Relaxed structures: Au3Sn4

The outermost plane of Sn on both faces of a (100) film of Au3Sn4 was replaced by Ge, In or Bi. The film has 14 atoms in its cell. They relaxed, at the in-plane lattice that an earlier step gave it.

A (100) film of Au3Sn4, about 8 Å thick (on the ordered crystal's own axes), relaxed in PBEsol:
14
Lattice="4.5287 0 0 0 9.6538 0 0 0 19.8167" pbc="T T F"
Sn 2.264 3.261 6.557
Sn 0 0.679 7.228
Au 2.264 5.878 7.422
Au 2.264 8.544 8.195
Au 2.264 1.562 8.834
Sn 0 6.998 8.757
Sn 2.264 4.278 9.566
Sn 0 2.175 10.251
Au 0 4.892 10.982
Sn 2.264 9.109 11.06
Au 0 7.563 11.622
Au 0 0.576 12.395
Sn 2.264 5.775 12.589
Sn 0 3.193 13.26

A (100) film of Au3Sn4, about 8 Å thick (on the ordered crystal's own axes), with Ge for the outermost Sn, relaxed in PBEsol:
14
Lattice="4.5287 0 0 0 9.6538 0 0 0 19.7014" pbc="T T F"
Sn 0 1.52 6.609
Ge 2.264 3.25 6.682
Au 2.264 5.573 7.593
Au 2.264 8.252 8.322
Au 2.264 1.303 8.52
Sn 0 6.745 8.795
Sn 0 2.247 9.768
Sn 2.264 4.206 9.934
Sn 2.264 9.363 10.907
Au 0 5.151 11.181
Au 0 7.855 11.379
Au 0 0.881 12.108
Ge 0 3.204 13.02
Sn 2.264 4.934 13.093

A (100) film of Au3Sn4, about 8 Å thick (on the ordered crystal's own axes), with In for the outermost Sn, relaxed in PBEsol:
14
Lattice="4.5287 0 0 0 9.6538 0 0 0 19.7014" pbc="T T F"
In 2.264 3.669 6.416
Sn 0 0.726 7.084
Au 2.264 6.123 7.58
Au 2.264 8.825 8.164
Au 2.264 1.842 8.533
Sn 0 7.27 8.668
Sn 2.264 4.384 9.651
Sn 0 2.069 10.051
Sn 2.264 8.838 11.034
Au 0 4.612 11.168
Au 0 7.283 11.537
Au 0 0.331 12.122
Sn 2.264 5.727 12.618
In 0 2.785 13.286

A (100) film of Au3Sn4, about 8 Å thick (on the ordered crystal's own axes), with Bi for the outermost Sn, relaxed in PBEsol:
14
Lattice="4.5287 0 0 0 9.6538 0 0 0 19.7014" pbc="T T F"
Bi 2.264 3.157 6.488
Sn 0 0.684 7.121
Au 2.264 5.887 7.341
Au 2.264 8.518 8.136
Sn 0 6.979 8.691
Au 2.264 1.503 8.872
Sn 2.264 4.262 9.463
Sn 0 2.191 10.239
Au 0 4.951 10.829
Sn 2.264 9.128 11.01
Au 0 7.59 11.565
Au 0 0.566 12.36
Sn 2.264 5.77 12.58
Bi 0 3.297 13.213
